AgBO2 (C2/m)

The starting structure is a calculated one from the Alexandria database (agm003624002).

How was it computed?
We optimised the atoms and lattice with plane-wave PBEsol in our DFT code, keeping the symmetry. For comparison we relaxed it with the hybrid HSE06 (our DFT code), the machine-learned potential MACE-MPA-0 and r2SCAN (VASP).

Computing times, on virtual CPUs of a shared AMD EPYC server
Method | k-points | One run
PBEsol (our DFT code) | 7×7×6 | 28 s on 1 CPU
r2SCAN (VASP) | 7×7×6 | not given
HSE06 (our DFT code) | 4×4×3 | 41 s on 1 CPU
HSE12s (our DFT code) | 4×4×3 | 46 s on 1 CPU
MACE-MPA-0 | n/a | under 1 s on 1 CPU
One run is the wall time to compute the 8-atom cell from scratch, at fixed geometry with those k-points, plus any analysis of its bands, orbitals and charges, which differs between methods. Semilocal runs correct the energies, forces and stresses of HSE06 (our DFT code) and HSE12s (our DFT code) for a coarse k-mesh, and a single run's time leaves them out.

The HSE06 k-mesh is coarse, which can put its gap about 0.05 eV off.

Where are the atoms?
The crystal is monoclinic (C2/m). Its primitive cell in POSCAR format:
AgBO2
1.0
5.028 -2.0264 0.0301
5.028 2.0264 0.0301
-1.8649 0 4.8075
B O Ag
2 4 2
Direct
0.7486 0.2514 0
0.2514 0.7486 0
0.017 0.017 0.2188
0.983 0.983 0.7812
0.3868 0.3868 0.9553
0.6132 0.6132 0.0447
0.1896 0.1896 0.6158
0.8104 0.8104 0.3842

B has 4 O at 1.48 Å.

What is known of its stability?
At 0 K, PBEsol finds almost no stiffness against one strain, though PBEsol in the program VASP finds no imaginary vibration at the zone centre.

What does the calculation predict?
Property | PBEsol | HSE06 | MACE-MPA-0 | r2SCAN
Band gap (eV) | 1.73 | 3.24 | n/a | 2.04
Formation energy (eV/atom) | −1.506 | −1.571 | −1.619 | −1.631
Volume per atom (Å³) | 12.27 | 12.72 | 13.37 | 12.28
Mean static permittivity | 6.8 | n/a | n/a | n/a
Bulk modulus (GPa) | n/a | n/a | 54 | n/a
Harmonic-mean electron mass (m_e) | 0.716 | 0.687 | n/a | n/a

In PBEsol the gap is indirect; the valence edge is mainly Ag d and O p; the conduction edge is mainly Ag s and Ag d.